Relaxed structures: Zr3TiSe8

In Zr3TiSe8, every Ti atom was replaced by Nb or Hf. Each began in the structure of Zr3TiSe8, and the atoms and the lattice relaxed within its symmetry.

Zr3TiSe8 (Pmm2), relaxed in PBE+D3(BJ) (VASP):
{"group": "Pmm2", "cell": {"a": 3.683, "b": 10.619, "c": 7.654}, "sites": [["Se", "1a", 0, 0, 0.387], ["Se", "1a", 0, 0, 0.8511], ["Se", "1b", 0, 0.5, 0.3589], ["Se", "1b", 0, 0.5, 0.8632], ["Se", "2h", 0.5, 0.2416, 0.1378], ["Se", "2h", 0.5, 0.2451, 0.6327], ["Ti", "1c", 0.5, 0, 0.5952], ["Zr", "1d", 0.5, 0.5, 0.5881], ["Zr", "2g", 0, 0.2483, 0.9077]]}

Zr3HfSe8 (Pmm2), relaxed in PBE+D3(BJ) (VASP):
{"group": "Pmm2", "cell": {"a": 3.732, "b": 10.709, "c": 7.745}, "sites": [["Hf", "1c", 0.5, 0, 0.5916], ["Se", "1a", 0, 0, 0.37], ["Se", "1a", 0, 0, 0.8584], ["Se", "1b", 0, 0.5, 0.3654], ["Se", "1b", 0, 0.5, 0.8602], ["Se", "2h", 0.5, 0.249, 0.6386], ["Se", "2h", 0.5, 0.2495, 0.1339], ["Zr", "1d", 0.5, 0.5, 0.5895], ["Zr", "2g", 0, 0.2503, 0.91]]}
